Relaxed structures: WSi3O8

A uniaxial stress strained WSi3O8 along [001]. Positive strain is tensile. Indices refer to the conventional cell of the ordered crystal (C2). The atoms and the rest of the lattice relaxed, so that the only stress is the imposed one.

WSi3O8 (C2), -2% uniaxial strain along [001], relaxed in PBEsol (VASP):
{"group": "C2", "cell": {"a": 7.915, "b": 6.244, "c": 7.823, "beta": 91.7}, "sites": [["O", "4c", 0.0612, 0.3648, 0.8437], ["O", "4c", 0.1494, 0.7181, 0.6815], ["O", "4c", 0.1557, 0.0665, 0.0659], ["O", "4c", 0.1776, 0.8483, 0.3563], ["Si", "2a", 0, 0.2163, 0], ["Si", "4c", 0.2196, 0.5001, 0.7751], ["W", "2b", 0, 0.7881, 0.5]]}

WSi3O8 (C2), -1% uniaxial strain along [001], relaxed in PBEsol (VASP):
{"group": "C2", "cell": {"a": 7.91, "b": 6.246, "c": 7.903, "beta": 91.49}, "sites": [["O", "4c", 0.0638, 0.3683, 0.8457], ["O", "4c", 0.1532, 0.7144, 0.6762], ["O", "4c", 0.1543, 0.0709, 0.0684], ["O", "4c", 0.174, 0.8441, 0.3525], ["Si", "2a", 0, 0.2205, 0], ["Si", "4c", 0.2228, 0.5002, 0.7746], ["W", "2b", 0, 0.7837, 0.5]]}

WSi3O8 (C2), +1% uniaxial strain along [001], relaxed in PBEsol (VASP):
{"group": "C2", "cell": {"a": 7.897, "b": 6.225, "c": 8.063, "beta": 91.17}, "sites": [["O", "4c", 0.0688, 0.3728, 0.8497], ["O", "4c", 0.1507, 0.0766, 0.0744], ["O", "4c", 0.1571, 0.7094, 0.6694], ["O", "4c", 0.1702, 0.8388, 0.3495], ["Si", "2a", 0, 0.2263, 0], ["Si", "4c", 0.2273, 0.5004, 0.773], ["W", "2b", 0, 0.7777, 0.5]]}

WSi3O8 (C2), +2% uniaxial strain along [001], relaxed in PBEsol (VASP):
{"group": "C2", "cell": {"a": 7.888, "b": 6.207, "c": 8.143, "beta": 91.05}, "sites": [["O", "4c", 0.0711, 0.3747, 0.8516], ["O", "4c", 0.1489, 0.0786, 0.0774], ["O", "4c", 0.1584, 0.7075, 0.6668], ["O", "4c", 0.169, 0.8367, 0.3488], ["Si", "2a", 0, 0.2286, 0], ["Si", "4c", 0.2292, 0.5005, 0.7723], ["W", "2b", 0, 0.7754, 0.5]]}

WSi3O8 (C2), +2% uniaxial strain along [001], other dimensions held, relaxed in PBEsol (VASP):
{"group": "C2", "cell": {"a": 7.904, "b": 6.24, "c": 8.143, "beta": 91.35}, "sites": [["O", "4c", 0.0728, 0.3746, 0.8525], ["O", "4c", 0.1478, 0.0797, 0.0787], ["O", "4c", 0.1578, 0.706, 0.667], ["O", "4c", 0.1688, 0.8373, 0.3494], ["Si", "2a", 0, 0.2296, 0], ["Si", "4c", 0.2297, 0.4997, 0.7719], ["W", "2b", 0, 0.7757, 0.5]]}
